Relaxed structures: CoPtO4

In CoPtO4, one Co atom in 4 was replaced by Al, Fe or Cu. All runs used one cell of 24 atoms, in which the atoms and the lattice relaxed.

CoPtO4 (I41md), spin-polarized, relaxed in r2SCAN:
{"group": "I4_1md", "cell": {"a": 6.23, "c": 6.005}, "sites": [["Co", "4a", 0, 0, 0.0044], ["O", "8b", 0, 0.3036, 0.0158], ["O", "8b", 0, 0.3106, 0.4966], ["Pt", "4a", 0, 0, 0.5078]]}

CoPtO4 (I41md), spin-polarized, relaxed in PBEsol (doubtful):
{"group": "I4_1md", "cell": {"a": 6.214, "c": 6.031}, "sites": [["Co", "4a", 0, 0, 0.004], ["O", "8b", 0, 0.3038, 0.016], ["O", "8b", 0, 0.3112, 0.4967], ["Pt", "4a", 0, 0, 0.5077]]}

CoPtO4 (I41md), spin-polarized, relaxed in HISS:
{"group": "I4_1md", "cell": {"a": 6.186, "c": 5.948}, "sites": [["Co", "4a", 0, 0, 0.0021], ["O", "8b", 0, 0.3047, 0.0123], ["O", "8b", 0, 0.3059, 0.5001], ["Pt", "4a", 0, 0, 0.51]]}

CoPtO4 (I41md), spin-polarized, relaxed in HSE06:
{"group": "I4_1md", "cell": {"a": 6.219, "c": 5.975}, "sites": [["Co", "4a", 0, 0, 0.0026], ["O", "8b", 0, 0.3046, 0.0132], ["O", "8b", 0, 0.3076, 0.4993], ["Pt", "4a", 0, 0, 0.5094]]}

Al substituting for Co in CoPtO4 (I41md), 1 in 4, spin-polarized, relaxed in r2SCAN:
24
Lattice="0 0 -5.9983 0 6.2369 0 6.2516 0 0" pbc="T T T"
O 3.126 1.935 -5.984
O 3.126 4.302 -5.984
O 1.229 3.118 -4.592
O 5.022 3.118 -4.592
Pt 0 0 -4.542
O 1.935 0 -4.478
O 4.316 0 -4.478
Co 3.126 3.118 -4.528
O 3.126 1.888 -3.094
Pt 0 3.118 -3.054
O 3.126 4.349 -3.094
Co 3.126 0 -3.015
O 0 1.185 -2.968
O 0 5.052 -2.968
O 1.911 0 -1.604
O 4.34 0 -1.604
Pt 3.126 3.118 -1.551
Al 0 0 -1.508
O 1.184 3.118 -1.482
O 5.068 3.118 -1.482
Pt 3.126 0 -0.054
O 0 1.234 -0.097
O 0 5.003 -0.097
Co 0 3.118 -0.015

Al substituting for Co in CoPtO4 (I41md), 1 in 4, spin-polarized, relaxed in PBEsol:
24
Lattice="0 0 -6.0116 0 6.2213 0 6.2332 0 0" pbc="T T T"
O 3.117 1.932 -5.996
O 3.117 4.289 -5.996
O 1.222 3.111 -4.606
O 5.011 3.111 -4.606
Pt 0 0 -4.547
O 1.937 0 -4.487
O 4.297 0 -4.487
Co 3.117 3.111 -4.539
O 3.117 1.887 -3.104
Pt 0 3.111 -3.061
O 3.117 4.334 -3.104
Co 3.117 0 -3.025
O 0 1.18 -2.976
O 0 5.041 -2.976
O 1.913 0 -1.609
O 4.321 0 -1.609
Pt 3.117 3.111 -1.553
Al 0 0 -1.514
O 1.176 3.111 -1.485
O 5.057 3.111 -1.485
Pt 3.117 0 -0.053
O 0 1.234 -0.092
O 0 4.987 -0.092
Co 0 3.111 -0.013

Al substituting for Co in CoPtO4 (I41md), 1 in 4, spin-polarized, relaxed in HISS:
24
Lattice="0 0 -5.9445 0 6.1944 0 6.1981 0 0" pbc="T T T"
Pt 0 0 -4.515
O 1.894 0 -4.462
O 4.304 0 -4.462
O 1.212 3.097 -4.525
Co 3.099 3.097 -4.472
O 4.986 3.097 -4.525
Co 3.099 0 -2.984
O 0 1.201 -2.965
O 3.099 1.888 -3.048
Pt 0 3.097 -3.034
O 3.099 4.307 -3.048
O 0 4.993 -2.965
O 1.888 0 -1.571
O 4.31 0 -1.571
Al 0 0 -1.474
O 1.202 3.097 -1.49
Pt 3.099 3.097 -1.55
O 4.996 3.097 -1.49
Pt 3.099 0 -0.068
O 0 1.218 -0.073
O 0 4.976 -0.073
O 3.099 1.893 -0.005
Co 0 3.097 -0.002
O 3.099 4.301 -0.005

Al substituting for Co in CoPtO4 (I41md), 1 in 4, spin-polarized, relaxed in HSE06:
24
Lattice="0 0 -5.9708 0 6.2289 0 6.2326 0 0" pbc="T T T"
Pt 0 0 -4.531
O 1.913 0 -4.476
O 4.319 0 -4.476
O 1.219 3.114 -4.55
Co 3.116 3.114 -4.495
O 5.013 3.114 -4.55
O 3.116 1.898 -3.068
O 3.116 4.331 -3.068
Co 3.116 0 -2.999
O 0 1.198 -2.969
Pt 0 3.114 -3.044
O 0 5.031 -2.969
O 1.9 0 -1.584
O 4.333 0 -1.584
Pt 3.116 3.114 -1.554
Al 0 0 -1.486
O 1.196 3.114 -1.492
O 5.037 3.114 -1.492
Pt 3.116 0 -0.066
O 0 1.226 -0.081
O 0 5.003 -0.081
O 3.116 1.914 0
Co 0 3.114 -0.005
O 3.116 4.315 0

Fe substituting for Co in CoPtO4 (I41md), 1 in 4, spin-polarized, relaxed in r2SCAN:
24
Lattice="0 0 -6.0406 0 6.2708 0 6.2792 0 0" pbc="T T T"
O 3.14 1.947 -6.029
O 3.14 4.324 -6.029
Pt 0 0 -4.571
O 1.232 3.135 -4.627
Co 3.14 3.135 -4.564
O 5.047 3.135 -4.627
O 1.944 0 -4.514
O 4.335 0 -4.514
O 3.14 1.895 -3.115
Pt 0 3.135 -3.081
O 3.14 4.375 -3.115
Co 3.14 0 -3.042
O 0 1.201 -3.015
O 0 5.069 -3.015
O 1.95 0 -1.62
O 4.329 0 -1.62
Pt 3.14 3.135 -1.563
Fe 0 0 -1.49
O 1.187 3.135 -1.495
O 5.092 3.135 -1.495
O 0 1.263 -0.07
O 0 5.008 -0.07
Pt 3.14 0 -0.049
Co 0 3.135 -0.009

Fe substituting for Co in CoPtO4 (I41md), 1 in 4, spin-polarized, relaxed in PBEsol (doubtful):
24
Lattice="0 0 -6.0232 0 6.2153 0 6.2206 0 0" pbc="T T T"
O 3.11 1.933 -6.003
O 3.11 4.282 -6.003
Pt 0 0 -4.561
O 1.219 3.108 -4.617
O 5.001 3.108 -4.617
O 1.935 0 -4.497
O 4.285 0 -4.497
Co 3.11 3.108 -4.543
O 3.11 1.884 -3.108
Pt 0 3.108 -3.058
O 3.11 4.331 -3.108
Co 3.11 0 -3.04
O 0 1.169 -2.978
O 0 5.046 -2.978
O 1.89 0 -1.602
O 4.331 0 -1.602
Pt 3.11 3.108 -1.552
Fe 0 0 -1.527
O 1.175 3.108 -1.484
O 5.046 3.108 -1.484
O 0 1.209 -0.108
O 0 5.006 -0.108
Pt 3.11 0 -0.044
Co 0 3.108 -0.026

Fe substituting for Co in CoPtO4 (I41md), 1 in 4, spin-polarized, relaxed in HISS (doubtful):
24
Lattice="0 0 -5.9532 0 6.2016 0 6.1673 0 0" pbc="T T T"
O 3.084 1.891 -5.951
O 3.084 4.31 -5.951
O 1.205 3.101 -4.554
O 4.962 3.101 -4.554
Pt 0 0 -4.515
O 1.887 0 -4.459
O 4.28 0 -4.459
Co 3.084 3.101 -4.478
Co 3.084 0 -2.994
O 0 1.164 -2.962
O 3.084 1.887 -3.049
Pt 0 3.101 -3.03
O 3.084 4.315 -3.049
O 0 5.038 -2.962
O 1.857 0 -1.558
O 4.31 0 -1.558
Fe 0 0 -1.506
O 1.2 3.101 -1.486
Pt 3.084 3.101 -1.545
O 4.968 3.101 -1.486
O 0 1.196 -0.099
O 0 5.006 -0.099
Pt 3.084 0 -0.043
Co 0 3.101 -0.02

Fe substituting for Co in CoPtO4 (I41md), 1 in 4, spin-polarized, relaxed in HSE06 (doubtful):
24
Lattice="0 0 -5.9816 0 6.2301 0 6.2031 0 0" pbc="T T T"
O 3.102 1.914 -5.976
O 3.102 4.316 -5.976
O 1.211 3.115 -4.576
O 4.992 3.115 -4.576
Pt 0 0 -4.534
O 1.908 0 -4.476
O 4.295 0 -4.476
Co 3.102 3.115 -4.503
O 3.102 1.897 -3.07
O 3.102 4.333 -3.07
Co 3.102 0 -3.011
O 0 1.172 -2.97
Pt 0 3.115 -3.043
O 0 5.058 -2.97
O 1.87 0 -1.573
O 4.333 0 -1.573
Pt 3.102 3.115 -1.551
Fe 0 0 -1.51
O 1.195 3.115 -1.49
O 5.008 3.115 -1.49
O 0 1.204 -0.102
O 0 5.026 -0.102
Pt 3.102 0 -0.043
Co 0 3.115 -0.023

Cu substituting for Co in CoPtO4 (I41md), 1 in 4, spin-polarized, relaxed in r2SCAN:
24
Lattice="0 0 -6.0876 0 6.2668 0 6.2985 0 0" pbc="T T T"
Co 0 3.133 -6.085
O 1.205 3.133 -4.667
O 5.093 3.133 -4.667
Pt 0 0 -4.609
Co 3.149 3.133 -4.581
O 1.958 0 -4.55
O 4.341 0 -4.55
Co 3.149 0 -3.051
O 0 1.212 -3.071
O 3.149 1.886 -3.117
Pt 0 3.133 -3.109
O 3.149 4.381 -3.117
O 0 5.055 -3.071
O 1.959 0 -1.629
O 4.339 0 -1.629
Pt 3.149 3.133 -1.571
Cu 0 0 -1.533
O 1.194 3.133 -1.512
O 5.105 3.133 -1.512
Pt 3.149 0 -0.063
O 0 1.282 -0.035
O 3.149 1.937 -0.005
O 3.149 4.33 -0.005
O 0 4.985 -0.035

Cu substituting for Co in CoPtO4 (I41md), 1 in 4, spin-polarized, relaxed in PBEsol (doubtful):
24
Lattice="0 0 -6.0693 0 6.2358 0 6.2535 0 0" pbc="T T T"
O 3.127 1.94 -6.059
O 3.127 4.296 -6.059
Pt 0 0 -4.592
O 1.232 3.118 -4.642
Co 3.127 3.118 -4.58
O 5.021 3.118 -4.642
O 1.944 0 -4.534
O 4.309 0 -4.534
Co 3.127 0 -3.053
O 0 1.202 -3.058
O 3.127 1.897 -3.133
Pt 0 3.118 -3.096
O 3.127 4.339 -3.133
O 0 5.033 -3.058
O 1.953 0 -1.63
O 4.3 0 -1.63
Pt 3.127 3.118 -1.571
Cu 0 0 -1.518
O 1.18 3.118 -1.508
O 5.074 3.118 -1.508
Pt 3.127 0 -0.055
O 0 1.275 -0.032
Co 0 3.118 -0.001
O 0 4.961 -0.032

Cu substituting for Co in CoPtO4 (I41md), 1 in 4, spin-polarized, relaxed in HSE06:
24
Lattice="0 0 -6.067 0 6.2117 0 6.3035 0 0" pbc="T T T"
O 1.202 3.106 -4.663
O 5.102 3.106 -4.663
Pt 0 0 -4.592
O 1.969 0 -4.54
O 4.334 0 -4.54
Co 3.152 3.106 -4.536
O 0 1.214 -3.063
O 3.152 1.844 -3.068
Pt 0 3.106 -3.098
O 3.152 4.368 -3.068
O 0 4.998 -3.063
Co 3.152 0 -3.038
O 1.96 0 -1.623
O 4.344 0 -1.623
Cu 0 0 -1.528
O 1.18 3.106 -1.51
Pt 3.152 3.106 -1.549
O 5.123 3.106 -1.51
Pt 3.152 0 -0.067
O 0 1.263 -0.043
O 3.152 1.888 -0.026
Co 0 3.106 -0.017
O 3.152 4.324 -0.026
O 0 4.949 -0.043
